Relaxed structures: TaNb2MoC4

Shear strain was applied to TaNb2MoC4 between [100] and [010]. The strain is the decrease of the right angle between them, in hundredths of a radian. Indices refer to the conventional cell of the ordered crystal (Cm). Only the atoms relaxed in the strained cells.

TaNb2MoC4 (Cm), relaxed in PBEsol:
{"group": "Cm", "cell": {"a": 10.336, "b": 3.121, "c": 5.433, "beta": 99.95}, "sites": [["C", "2a", 0.1241, 0, 0.372], ["C", "2a", 0.1261, 0.5, 0.8789], ["C", "2a", 0.3745, 0.5, 0.6209], ["C", "2a", 0.3749, 0, 0.1286], ["Mo", "2a", 0.0062, 0.5, 0.5097], ["Nb", "2a", 0.2445, 0, 0.7448], ["Nb", "2a", 0.4998, 0.5, 0.9947], ["Ta", "2a", 0.2498, 0.5, 0.2505]]}

TaNb2MoC4 (Cm), relaxed in HSE06:
{"group": "Cm", "cell": {"a": 10.339, "b": 3.119, "c": 5.457, "beta": 99.93}, "sites": [["C", "2a", 0.1241, 0, 0.3702], ["C", "2a", 0.1266, 0.5, 0.8824], ["C", "2a", 0.3737, 0.5, 0.6214], ["C", "2a", 0.3751, 0, 0.127], ["Mo", "2a", 0.0095, 0.5, 0.5131], ["Nb", "2a", 0.2409, 0, 0.7437], ["Nb", "2a", 0.4999, 0.5, 0.9908], ["Ta", "2a", 0.2503, 0.5, 0.2515]]}

TaNb2MoC4 (Cm), relaxed in HSEsol:
{"group": "Cm", "cell": {"a": 10.289, "b": 3.104, "c": 5.429, "beta": 99.95}, "sites": [["C", "2a", 0.124, 0, 0.3704], ["C", "2a", 0.1266, 0.5, 0.8819], ["C", "2a", 0.3738, 0.5, 0.6212], ["C", "2a", 0.3751, 0, 0.1274], ["Mo", "2a", 0.0093, 0.5, 0.5125], ["Nb", "2a", 0.0001, 0, 0.9912], ["Nb", "2a", 0.2413, 0, 0.7442], ["Ta", "2a", 0.2498, 0.5, 0.2514]]}

TaNb2MoC4 (Cm), +1.8% shear strain between [100] and [010], relaxed in r2SCAN:
8
Lattice="-5.2123 -1.6169 0.0029 -5.1836 1.5246 0.0028 0.9471 0.0082 -5.3991" pbc="T T T"
C -5.679 -0.053 -4.705
Ta -1.891 -0.028 -4.033
C -8.501 -0.068 -3.396
Mo -4.636 -0.015 -2.643
C -0.951 -0.01 -2.046
Nb -7.644 -0.088 -1.377
C -3.774 -0.04 -0.638
Nb -5.207 -1.609 -0.036

TaNb2MoC4 (Cm), +1.8% shear strain between [100] and [010], relaxed in PBEsol:
8
Lattice="-5.1824 -1.6064 0.0002 -5.1539 1.5147 0.0001 0.9389 0.0082 -5.3512" pbc="T T T"
C -5.643 -0.051 -4.663
Ta -1.884 -0.021 -4.01
C -8.463 -0.07 -3.361
Mo -4.641 -0.027 -2.625
C -0.941 -0.01 -2.029
Nb -7.571 -0.081 -1.365
C -3.752 -0.037 -0.648
Nb -5.178 -1.601 -0.028

TaNb2MoC4 (Cm), +1.8% shear strain between [100] and [010], relaxed in HSE06:
8
Lattice="-5.1847 -1.6045 0.0036 -5.1562 1.5129 0.0035 0.9428 0.0082 -5.3771" pbc="T T T"
C -5.64 -0.052 -4.69
Ta -1.878 -0.025 -4.019
C -8.463 -0.068 -3.381
Mo -4.608 -0.019 -2.62
C -0.949 -0.01 -2.035
Nb -7.612 -0.085 -1.371
C -3.752 -0.039 -0.63
Nb -5.177 -1.598 -0.046

TaNb2MoC4 (Cm), +1.8% shear strain between [100] and [010], relaxed in HSEsol:
8
Lattice="-5.1575 -1.5976 0.0024 -5.1292 1.5064 0.0023 0.9367 0.0081 -5.347" pbc="T T T"
C -5.611 -0.052 -4.663
Ta -1.872 -0.024 -4
C -8.422 -0.068 -3.363
Mo -4.589 -0.021 -2.607
C -0.943 -0.01 -2.024
Nb -7.567 -0.084 -1.363
C -3.732 -0.039 -0.63
Nb -5.148 -1.591 -0.044

TaNb2MoC4 (Cm), +3.6% shear strain between [100] and [010], relaxed in r2SCAN:
8
Lattice="-5.2264 -1.6638 0.0029 -5.1695 1.4778 0.0028 0.9471 0.0167 -5.3991" pbc="T T T"
C -5.68 -0.107 -4.705
Ta -1.894 -0.057 -4.03
C -8.501 -0.138 -3.396
Mo -4.631 -0.032 -2.648
C -0.949 -0.019 -2.045
Nb -7.645 -0.174 -1.377
C -3.776 -0.079 -0.639
Nb -5.221 -1.65 -0.035

TaNb2MoC4 (Cm), +3.6% shear strain between [100] and [010], relaxed in PBEsol:
8
Lattice="-5.1965 -1.6529 0.0002 -5.1399 1.4682 0.0001 0.9389 0.0167 -5.3512" pbc="T T T"
C -5.645 -0.105 -4.663
Ta -1.888 -0.046 -4.006
C -8.462 -0.14 -3.361
Mo -4.632 -0.049 -2.631
C -0.939 -0.019 -2.028
Nb -7.577 -0.164 -1.363
C -3.754 -0.076 -0.648
Nb -5.191 -1.643 -0.028

TaNb2MoC4 (Cm), +3.6% shear strain between [100] and [010], relaxed in HSE06:
8
Lattice="-5.1988 -1.651 0.0036 -5.1422 1.4665 0.0035 0.9428 0.0166 -5.3771" pbc="T T T"
C -5.641 -0.105 -4.69
Ta -1.879 -0.051 -4.017
C -8.462 -0.136 -3.381
Mo -4.604 -0.038 -2.624
C -0.948 -0.019 -2.034
Nb -7.613 -0.169 -1.37
C -3.754 -0.079 -0.631
Nb -5.191 -1.641 -0.044

TaNb2MoC4 (Cm), +3.6% shear strain between [100] and [010], relaxed in HSEsol:
8
Lattice="-5.1715 -1.6439 0.0024 -5.1152 1.4602 0.0023 0.9367 0.0165 -5.347" pbc="T T T"
C -5.612 -0.104 -4.663
Ta -1.874 -0.048 -3.998
C -8.421 -0.137 -3.363
Mo -4.585 -0.042 -2.612
C -0.942 -0.02 -2.024
Nb -7.568 -0.167 -1.363
C -3.734 -0.078 -0.631
Nb -5.162 -1.633 -0.043

TaNb2MoC4 (Cm), +5.4% shear strain between [100] and [010], relaxed in r2SCAN:
8
Lattice="-5.2405 -1.7106 0.0029 -5.1553 1.431 0.0028 0.9471 0.0252 -5.3991" pbc="T T T"
C -5.683 -0.162 -4.704
Ta -1.898 -0.089 -4.024
C -8.5 -0.207 -3.397
Mo -4.62 -0.044 -2.658
C -0.948 -0.03 -2.043
Nb -7.647 -0.258 -1.376
C -3.78 -0.119 -0.641
Nb -5.236 -1.692 -0.031

TaNb2MoC4 (Cm), +5.4% shear strain between [100] and [010], relaxed in PBEsol:
8
Lattice="-5.2105 -1.6994 0.0002 -5.1258 1.4217 0.0001 0.9389 0.0251 -5.3512" pbc="T T T"
C -5.648 -0.159 -4.663
Ta -1.893 -0.075 -3.999
C -8.459 -0.209 -3.361
Mo -4.618 -0.064 -2.645
C -0.936 -0.028 -2.026
Nb -7.583 -0.247 -1.36
C -3.759 -0.115 -0.65
Nb -5.205 -1.686 -0.024

TaNb2MoC4 (Cm), +5.4% shear strain between [100] and [010], relaxed in HSE06:
8
Lattice="-5.2128 -1.6974 0.0036 -5.1281 1.42 0.0034 0.9428 0.025 -5.3771" pbc="T T T"
C -5.643 -0.159 -4.689
Ta -1.882 -0.077 -4.013
C -8.462 -0.205 -3.382
Mo -4.596 -0.057 -2.631
C -0.946 -0.029 -2.033
Nb -7.615 -0.252 -1.37
C -3.756 -0.118 -0.632
Nb -5.206 -1.683 -0.041

TaNb2MoC4 (Cm), +5.4% shear strain between [100] and [010], relaxed in HSEsol:
8
Lattice="-5.1855 -1.6901 0.0024 -5.1012 1.4139 0.0023 0.9367 0.0249 -5.347" pbc="T T T"
C -5.614 -0.157 -4.663
Ta -1.877 -0.074 -3.994
C -8.42 -0.205 -3.363
Mo -4.577 -0.062 -2.618
C -0.939 -0.029 -2.023
Nb -7.571 -0.249 -1.363
C -3.736 -0.117 -0.632
Nb -5.177 -1.676 -0.039
